BaCa2NBi (P4/mmm)

This crystal was built from Sr3NP (Pm-3m) by replacing Sr by Ba, then replacing P by Bi, then replacing 66.7% of the Ba by Ca in an ordered pattern.

Method
Structure relaxed by PBEsol in the program VASP. Relaxed separately: the machine-learned potential PET-OMAD-S.

Computing times, on virtual CPUs of a shared server
Method | k-points | One run
PBEsol (VASP) | 5×5×5 | 72 s on 1 CPU
PET-OMAD-S | n/a | under 1 s on 1 CPU
One run is the wall time to compute the 5-atom cell from scratch, at fixed geometry with those k-points, plus any analysis of its bands, orbitals and charges, which differs between methods.

Structure
The crystal is tetragonal, P4/mmm (No. 123), with a = 4.960 Å, c = 5.446 Å. Its sites are N 1d (1/2, 1/2, 1/2); Bi 1a (0, 0, 0); Ca 2e (0, 1/2, 1/2); Ba 1c (1/2, 1/2, 0).

Stability
At 0 K, PBEsol finds no imaginary vibration at the zone centre, though PET-OMAD-S finds it unstable, with imaginary vibration at the zone centre (down to 28i cm⁻¹).

Properties
Method | Formation energy (eV/atom) | Volume per atom (Å³) | Bulk modulus (GPa)
PBEsol | −0.921 | 26.80 | 49
PET-OMAD-S | −0.935 | 26.62 | 46

It has no band gap in PBEsol.